Crystal record: TiMo2S8 (P-3m1)

TiMo2S8 was built from ZrMo2O8 (P-3m1) by replacing O by S, then replacing Zr by Ti.

Structure relaxed by r2SCAN+D3(BJ) in the program VASP. Also run on that structure: the hybrid HSE06+D3(BJ) (VASP). Relaxed separately: rev-vdW-DF2 (VASP).

Computing times, on virtual CPUs of a shared AMD EPYC server
Method | k-points | One run
r2SCAN+D3(BJ) (VASP) | 6×6×6 | not given
r2SCAN+D3(BJ) (GPAW) | 6×6×6 | 11 min on 8 CPUs
rev-vdW-DF2 (VASP) | 6×6×6 | not given
HSE06+D3(BJ) (VASP) | 3×3×3 | not given
One run is the wall time to compute the 11-atom cell from scratch, at fixed geometry with those k-points, plus any analysis of its bands, orbitals and charges, which differs between methods.

A machine-learned potential finds that this structure, once disturbed, distorts and gains at least 154 meV per atom. The formation energy's elemental references include the S8 molecule. A review of the runs doubts the harmonic-mean electron mass from r2SCAN+D3(BJ) (VASP) and rev-vdW-DF2 (VASP), as the result may have an error that comes from the set-up or the analysis.

Band gap (eV): r2SCAN+D3(BJ) gives 0.40, HSE06+D3(BJ) gives 0.70, rev-vdW-DF2 gives 0.22
Formation energy (eV/atom): r2SCAN+D3(BJ) gives −0.559, rev-vdW-DF2 gives −0.510
Volume per atom (Å³): r2SCAN+D3(BJ) gives 23.51, rev-vdW-DF2 gives 23.28
Harmonic-mean electron mass (m_e): r2SCAN+D3(BJ) gives 1.269

In r2SCAN+D3(BJ) the gap is direct; the valence edge is mainly S p; the conduction edge is mainly Ti d and S p. The tight-binding model GFN1-xTB disagrees on the harmonic-mean electron mass, giving 1.624 m_e.

The crystal is trigonal (P-3m1). Its primitive cell in extended XYZ format, in Å:
11
Lattice="7.0523 0 0 -3.5262 6.1075 0 0 0 6.0045" pbc="T T T"
S 0 4.072 4.074
S 3.526 2.036 1.931
S -1.851 5.14 1.416
S 5.377 0.967 4.589
S 0 1.934 1.416
S 3.526 4.173 4.589
S 1.851 5.14 1.416
S 1.675 0.967 4.589
Ti 0 0 0
Mo 0 4.072 1.963
Mo 3.526 2.036 4.042